Relaxed structures: LaYO3

In LaYO3, every Y atom was replaced by Sc or Lu. Each began in the structure of LaYO3, and the atoms and the lattice relaxed within its symmetry.

LaYO3 (P-6m2), relaxed in SOGGA (VASP):
{"group": "P-6m2", "cell": {"a": 6.099, "c": 3.119}, "sites": [["La", "1d", "1/3", "2/3", 0.5], ["O", "3j", 0.5075, 0.015, 0], ["Y", "1f", "2/3", "1/3", 0.5]]}

LaYO3 (P-6m2), relaxed in WC (GPAW):
{"group": "P-6m2", "cell": {"a": 6.115, "c": 3.126}, "sites": [["La", "1d", "1/3", "2/3", 0.5], ["O", "3j", 0.508, 0.0159, 0], ["Y", "1f", "2/3", "1/3", 0.5]]}

LaYO3 (P-6m2), relaxed in r2SCAN+D3(BJ) (our DFT code):
{"group": "P-6m2", "cell": {"a": 6.141, "c": 3.145}, "sites": [["La", "1d", "1/3", "2/3", 0.5], ["O", "3j", 0.5078, 0.0155, 0], ["Y", "1f", "2/3", "1/3", 0.5]]}

LaScO3 (P-6m2), relaxed in SOGGA (VASP):
{"group": "P-6m2", "cell": {"a": 5.929, "c": 2.988}, "sites": [["La", "1d", "1/3", "2/3", 0.5], ["O", "3j", 0.5147, 0.0293, 0], ["Sc", "1f", "2/3", "1/3", 0.5]]}

LaScO3 (P-6m2), relaxed in WC (GPAW):
{"group": "P-6m2", "cell": {"a": 5.944, "c": 2.995}, "sites": [["La", "1d", "1/3", "2/3", 0.5], ["O", "3j", 0.5152, 0.0303, 0], ["Sc", "1f", "2/3", "1/3", 0.5]]}

LaScO3 (P-6m2), relaxed in r2SCAN+D3(BJ) (our DFT code):
{"group": "P-6m2", "cell": {"a": 5.962, "c": 3.006}, "sites": [["La", "1d", "1/3", "2/3", 0.5], ["O", "3j", 0.5153, 0.0306, 0], ["Sc", "1f", "2/3", "1/3", 0.5]]}

LaLuO3 (P-6m2), relaxed in SOGGA (VASP):
{"group": "P-6m2", "cell": {"a": 6.052, "c": 3.079}, "sites": [["La", "1d", "1/3", "2/3", 0.5], ["Lu", "1f", "2/3", "1/3", 0.5], ["O", "3j", 0.5095, 0.019, 0]]}

LaLuO3 (P-6m2), relaxed in WC (GPAW):
{"group": "P-6m2", "cell": {"a": 6.069, "c": 3.088}, "sites": [["La", "1d", "1/3", "2/3", 0.5], ["Lu", "1f", "2/3", "1/3", 0.5], ["O", "3j", 0.5098, 0.0197, 0]]}

LaLuO3 (P-6m2), relaxed in r2SCAN+D3(BJ) (our DFT code):
{"group": "P-6m2", "cell": {"a": 6.083, "c": 3.096}, "sites": [["La", "1d", "1/3", "2/3", 0.5], ["Lu", "1f", "2/3", "1/3", 0.5], ["O", "3j", 0.5103, 0.0206, 0]]}

LaScO3 (P-6m2), held on the lattice of LaYO3, relaxed in SOGGA (VASP):
{"group": "P-6m2", "cell": {"a": 6.099, "c": 3.119}, "sites": [["La", "1d", "1/3", "2/3", 0.5], ["O", "3j", 0.5137, 0.0274, 0], ["Sc", "1f", "2/3", "1/3", 0.5]]}

LaScO3 (P-6m2), held on the lattice of LaYO3, relaxed in WC (GPAW):
{"group": "P-6m2", "cell": {"a": 6.115, "c": 3.126}, "sites": [["La", "1d", "1/3", "2/3", 0.5], ["O", "3j", 0.5142, 0.0284, 0], ["Sc", "1f", "2/3", "1/3", 0.5]]}

LaScO3 (P-6m2), held on the lattice of LaYO3, relaxed in r2SCAN+D3(BJ) (our DFT code):
{"group": "P-6m2", "cell": {"a": 6.141, "c": 3.145}, "sites": [["La", "1d", "1/3", "2/3", 0.5], ["O", "3j", 0.5144, 0.0288, 0], ["Sc", "1f", "2/3", "1/3", 0.5]]}
